Ti3Pt2PdIn2Al (Amm2)

Ti3Pt2PdIn2Al was built from Ti3Pt2PdZn2Al (Amm2) by replacing Zn by In.

How was it computed?
Structure relaxed by r2SCAN in our DFT code. Relaxed separately: the hybrid HSE06 (our DFT code), PBEsol (our DFT code) and the machine-learned potential SevenNet-l3i5.

Computing times, on virtual CPUs of a shared AMD EPYC server
Method | k-points | One run
r2SCAN (our DFT code) | 11×5×5 | 93 s on 1 CPU
r2SCAN (GPAW) | 11×5×5 | not given
PBEsol (our DFT code) | 11×5×5 | 57 s on 1 CPU
r2SCAN+rVV10+SOC (our DFT code) | 11×5×5 | 2 min on 12 CPUs
mBEEF (VASP) | 11×5×5 | not given
HSE06 (our DFT code) | 10×5×5 | 80 s on 6 CPUs
SevenNet-l3i5 | n/a | under 1 s on 1 CPU
PBEsol+DMFT (w2dynamics) | 10×6×6 | not given
One run is the wall time to compute the 9-atom cell from scratch, at fixed geometry with those k-points, plus any analysis of its bands, orbitals and charges, which differs between methods. DMFT's k-points and times are for primitive cells, which can have fewer atoms, and one run covers its bands and all the iterations of its loop.

A machine-learned potential finds that this structure, once disturbed, distorts and gains at least 17 meV per atom. HSE06 tends to make a metal's bands too wide and its moments too large, so a GGA is often nearer to measurement. The density of states is a broadened average over interpolated bands, and can be 20% or more from the value at the Fermi level itself. A review of the runs doubts the density of states, as the average over energy may be far from the value at the Fermi level itself, and can even change the other way.

Where are the atoms?
The crystal is orthorhombic, Amm2 (No. 38), with a = 3.179 Å, b = 12.853 Å, c = 7.446 Å. Its sites are Al 2b (1/2, 0, 0.642); Ti 2a (0, 0, 0.960), 4d (0, 0.3086, 0.060); In 4e (1/2, 0.1402, 0.225); Pd 2a (0, 0, 0.385); Pt 4e (1/2, 0.3410, 0.358).

What does the calculation predict?
Property | r2SCAN | HSE06 | PBEsol | SevenNet-l3i5
Formation energy (eV/atom) | −0.727 | −0.771 | −0.679 | −0.703
Volume per atom (Å³) | 16.90 | 16.71 | 16.56 | 17.29
Bulk modulus (GPa) | n/a | n/a | 142 | 114
Density of states at E_F (states/eV per atom) | 0.59 | 0.33 | 0.71 | n/a
Highest phonon at Γ (cm⁻¹) | n/a | n/a | 350 | 322

It has no band gap in r2SCAN, and the states at the Fermi level are mainly Ti d. It has none in HSE06 either. Dynamical mean-field theory (PBEsol+DMFT in w2dynamics; U = 5.1 eV and J = 0.7 eV on Pd d; U = 3.7 eV and J = 0.57 eV on Ti d) describes the paramagnet at 600 K. Such results depend on U and J. The paramagnet is a Fermi liquid. It has a mass enhancement of 1.4 and no large unscreened d moment.

What is known of its stability?
At 0 K, SevenNet-l3i5 finds it unstable, with imaginary vibration in a supercell of 36 atoms (down to 62i cm⁻¹).